Computed properties of Co4Ni3Cu5 (Pmm2)

The starting structure is that of Co (P6_3/mmc), with 5/12 of the Co replaced by Cu and 1/4 of the Co replaced by Ni in one ordered arrangement.

PBE: plane-wave DFT (VASP), gave the structure
PET-OMat-S: machine-learned potential, relaxed for itself
r2SCAN: meta-GGA DFT (VASP), at the PBE geometry

Computing times, on virtual CPUs of a shared server
Method | k-points | One run
PBE (VASP) | 12×7×2 | 2.9 min on 12 CPUs
r2SCAN (VASP) | 12×7×2 | 18 min on 8 CPUs
PET-OMat-S | n/a | under 1 s on 1 CPU
One run is the wall time to compute the 12-atom cell from scratch, at fixed geometry with those k-points, plus any analysis of its bands, orbitals and charges, which differs between methods.

The density of states is a broadened average over interpolated bands, and can be 20% or more from the value at the Fermi level itself. The spins were started parallel, and another order may lie lower.

Property | PBE | PET-OMat-S | r2SCAN
Formation energy (eV/atom) | 0.082 | 0.082 | n/a
Spin moment per atom (μB) | 0.68 | n/a | 0.76
Volume per atom (Å³) | 11.34 | 11.22 | n/a
Bulk modulus (GPa) | n/a | 177 | n/a
Density of states within 0.4 eV of E_F (states/eV per atom) | 1.03 | n/a | 0.79

It has no band gap in PBE, and the states at the Fermi level are mainly Co d and Ni d.

At 0 K, PET-OMat-S finds no imaginary vibration at the zone centre. In PBE it is unstable against its elements.

data_Co4Ni3Cu5
_symmetry_space_group_name_H-M 'Pmm2'
_symmetry_Int_Tables_number 25
_cell_length_a 2.492
_cell_length_b 4.149
_cell_length_c 13.165
_cell_angle_alpha 90
_cell_angle_beta 90
_cell_angle_gamma 90
loop_
_atom_site_label
_atom_site_fract_x
_atom_site_fract_y
_atom_site_fract_z
Co1 0.5 0 0.9489
Co2 0.5 0.5 0.3821
Co3 0 0.5 0.2184
Co4 0.5 0.5 0.0562
Ni1 0.5 0.5 0.7246
Ni2 0 0 0.7823
Ni3 0 0 0.1092
Cu1 0 0.5 0.8888
Cu2 0 0.5 0.5546
Cu3 0.5 0 0.6155
Cu4 0 0 0.444
Cu5 0.5 0 0.2754